Rb2KMnF6 (I4/mmm)

The starting structure is Materials Project mp-1205717.

VASP relaxed the atoms and the lattice in PBE+U, with PBE PAW potentials (F, K_sv, Mn_pv, Rb_sv), a 520 eV cutoff, Gaussian smearing of 0.05 eV, U = 3.9 eV on Mn d and 5×5×5 k-points along the computed cell's own vectors. r2SCAN was run once at that geometry, with no U, from the same starting spins. The spins are collinear and spin–orbit coupling is left out, so no moment has an orbital part. An atom's moment is the part within a sphere round it, so the atoms' moments needn't add up to the cell's. In a test, such moments on V to Ni lay typically 0.2 to 0.4 μB from measured ordered moments. In a test, a search of spin orders like the one below ended with antiparallel spins for three in four known antiferromagnets, and with parallel ones for seven in eight ferromagnets.

Computing times, on virtual CPUs of a shared Intel Xeon server
Method | k-points | Work | Runs | Total CPU time
PBE+U (VASP) | 5×5×5 | 1 cell of 10 atoms, relaxed | 6 | 3.7 h
r2SCAN (VASP) | 5×5×5 | 1 cell of 10 atoms, fixed geometry | 1 | 25 min
A total includes any relaxation, mostly from another method's geometry, and further runs for band edges, spin states, other properties or references, whose cells and meshes can differ.

A machine-learned potential finds that the relaxed structure, once disturbed, distorts and gains about 6 meV per atom or more. The PBE+U formation energy is against the pure elements, each relaxed by the same method but with no U on Mn. It includes the fitted corrections of Wang et al. (2021) that the Materials Project uses: −0.462 eV for each F and −1.668 eV for each Mn. In a test on known compounds, such values lay typically 0.05 eV per atom from measured enthalpies, and over 0.18 in one case of ten. It doesn't show whether the crystal is stable against other compounds.

Property | Method and value
Net spin moment of the 10-atom cell | PBE+U gives 4.00 μB, r2SCAN gives 4.00 μB
Formation energy | PBE+U gives −2.991 eV/atom
Volume | PBE+U gives 18.48 Å³ per atom

In PBE+U the state given has parallel spins, and a gap at the computed k-points. Its spins started with sizes of 5 μB on Mn. The crystal was first relaxed from a start with parallel spins, and two other patterns of signs were then tried at that geometry. The first state is the one given. The nearest other had antiparallel spins that cancel, and lay within 1 meV per atom of Mn of it, above or below. So small a difference leaves the true order open. The relaxation kept the symmetry of the atoms and their starting spins. Any distortions of under 0.02 Å were then averaged out.

The crystal is tetragonal (I4/mmm). Its 10-atom cell in fractional coordinates:
a, b, c = 6.449, 6.449, 6.449 Å; α, β, γ = 121.62°, 121.62°, 87.21°
F 0.2138 0.2138 0.4275
F 0.7862 0.7862 0.5725
F 0.2138 0.7862 0
F 0.7862 0.2138 0
F 0.2267 0.2267 0
F 0.7733 0.7733 0
K 0.5 0.5 0
Mn 0 0 0
Rb 0.75 0.25 0.5
Rb 0.25 0.75 0.5

Spin moments in μB, in the same order of atoms:
PBE+U: 0.00 0.00 0.00 0.00 0.05 0.05 0.00 3.81 0.00 0.00
r2SCAN: 0.01 0.01 0.01 0.01 0.06 0.06 0.00 3.73 0.00 0.00